Relaxed structures: TlGaBi2

In TlGaBi2, every Bi atom was replaced by As or Sb. Each began in the structure of TlGaBi2, and the atoms and the lattice relaxed within its symmetry.

TlGaAs2 (P4/mmm), unstable to distortion according to a learned potential, relaxed in PBEsol (VASP):
{"group": "P4/mmm", "cell": {"a": 4.066, "c": 5.194}, "sites": [["As", "2e", 0, 0.5, 0.5], ["Ga", "1a", 0, 0, 0], ["Tl", "1c", 0.5, 0.5, 0]]}

TlGaSb2 (P4/mmm), unstable to distortion according to a learned potential, relaxed in PBEsol (VASP):
{"group": "P4/mmm", "cell": {"a": 4.544, "c": 4.995}, "sites": [["Ga", "1a", 0, 0, 0], ["Sb", "2e", 0, 0.5, 0.5], ["Tl", "1c", 0.5, 0.5, 0]]}

TlGaSb2 (P4/mmm), held on the lattice of TlGaBi2, relaxed in PBEsol (VASP):
{"group": "P4/mmm", "cell": {"a": 4.714, "c": 5.0}, "sites": [["Ga", "1a", 0, 0, 0], ["Sb", "2e", 0, 0.5, 0.5], ["Tl", "1c", 0.5, 0.5, 0]]}
